Relaxed structures: VPtTe4

In VPtTe4, every Pt atom was replaced by Mo or Ta. Each began in the structure of VPtTe4, and the atoms and the lattice relaxed within its symmetry.

VPtTe4 (P2/m), spin-polarized, unstable to distortion according to a learned potential, relaxed in PBEsol (VASP):
{"group": "P2/m", "cell": {"a": 5.699, "b": 3.828, "c": 6.847, "beta": 91.02}, "sites": [["Pt", "1f", 0, 0.5, 0.5], ["Te", "2m", 0.254, 0, 0.3333], ["Te", "2n", 0.2682, 0.5, 0.8344], ["V", "1a", 0, 0, 0]]}

VMoTe4 (P2/m), unstable to distortion according to a learned potential, relaxed in PBEsol (VASP):
{"group": "P2/m", "cell": {"a": 6.06, "b": 3.493, "c": 7.051, "beta": 90.12}, "sites": [["Mo", "1e", 0.5, 0.5, 0], ["Te", "2m", 0.3273, 0, 0.2542], ["Te", "2n", 0.16, 0.5, 0.7491], ["V", "1a", 0, 0, 0]]}

VTaTe4 (P2/m), held on the lattice of VPtTe4, spin-polarized, relaxed in PBEsol (VASP):
{"group": "P2/m", "cell": {"a": 5.7, "b": 3.828, "c": 6.846, "beta": 91.02}, "sites": [["Ta", "1f", 0, 0.5, 0.5], ["Te", "2m", 0.2835, 0, 0.3286], ["Te", "2n", 0.2702, 0.5, 0.8404], ["V", "1a", 0, 0, 0]]}
